Relaxed structures: RhCu2Al3

Hydrostatic pressure was applied to RhCu2Al3. The atoms and the lattice relaxed at each pressure.

RhCu2Al3 (Fmm2), unstable to distortion according to a learned potential, relaxed in r2SCAN (VASP):
{"group": "Fmm2", "cell": {"a": 4.681, "b": 9.297, "c": 7.599}, "sites": [["Al", "4a", 0, 0, 0.6627], ["Al", "8c", 0, 0.1412, 0.0047], ["Cu", "8b", 0.25, 0.25, 0.2559], ["Rh", "4a", 0, 0, 0.3162]]}

RhCu2Al3 (Fmm2), unstable to distortion according to a learned potential, relaxed in PBEsol (GPAW):
{"group": "Fmm2", "cell": {"a": 4.703, "b": 9.254, "c": 7.636}, "sites": [["Al", "4a", 0, 0, 0.661], ["Al", "8c", 0, 0.1427, 0.0054], ["Cu", "8b", 0.25, 0.25, 0.2571], ["Rh", "4a", 0, 0, 0.314]]}

RhCu2Al3 (Fmm2), at 2.5 GPa, relaxed in r2SCAN (VASP):
{"group": "Fmm2", "cell": {"a": 4.649, "b": 9.197, "c": 7.59}, "sites": [["Al", "4a", 0, 0, 0.6631], ["Al", "8c", 0, 0.1418, 0.0035], ["Cu", "8b", 0.25, 0.25, 0.2543], ["Rh", "4a", 0, 0, 0.3212]]}

RhCu2Al3 (Fmm2), at 2.5 GPa, relaxed in PBEsol (GPAW):
{"group": "Fmm2", "cell": {"a": 4.667, "b": 9.161, "c": 7.621}, "sites": [["Al", "4a", 0, 0, 0.6615], ["Al", "8c", 0, 0.143, 0.0041], ["Cu", "8b", 0.25, 0.25, 0.2553], ["Rh", "4a", 0, 0, 0.3196]]}

RhCu2Al3 (Fmm2), at 5 GPa, relaxed in r2SCAN (VASP):
{"group": "Fmm2", "cell": {"a": 4.618, "b": 9.097, "c": 7.591}, "sites": [["Al", "4a", 0, 0, 0.6638], ["Al", "8c", 0, 0.1426, 0.0023], ["Cu", "8b", 0.25, 0.25, 0.2527], ["Rh", "4a", 0, 0, 0.3262]]}

RhCu2Al3 (Fmm2), at 5 GPa, relaxed in PBEsol (GPAW):
{"group": "Fmm2", "cell": {"a": 4.632, "b": 9.06, "c": 7.625}, "sites": [["Al", "4a", 0, 0, 0.6624], ["Al", "8c", 0, 0.1437, 0.0026], ["Cu", "8b", 0.25, 0.25, 0.2534], ["Rh", "4a", 0, 0, 0.3256]]}

RhCu2Al3 (Fmm2), at 10 GPa, relaxed in r2SCAN (VASP):
{"group": "Fmm2", "cell": {"a": 4.575, "b": 8.217, "c": 8.229}, "sites": [["Al", "4a", 0, 0, 0.3192], ["Al", "8c", 0, 0.1618, 0.0182], ["Cu", "8b", 0.25, 0.25, 0.2669], ["Rh", "4a", 0, 0, 0.6108]]}

RhCu2Al3 (Fmm2), at 10 GPa, relaxed in PBEsol (GPAW):
{"group": "Fmm2", "cell": {"a": 4.572, "b": 8.242, "c": 8.233}, "sites": [["Al", "4a", 0, 0, 0.6776], ["Al", "8c", 0, 0.1606, 0.9838], ["Cu", "8b", 0.25, 0.25, 0.2348], ["Rh", "4a", 0, 0, 0.3851]]}
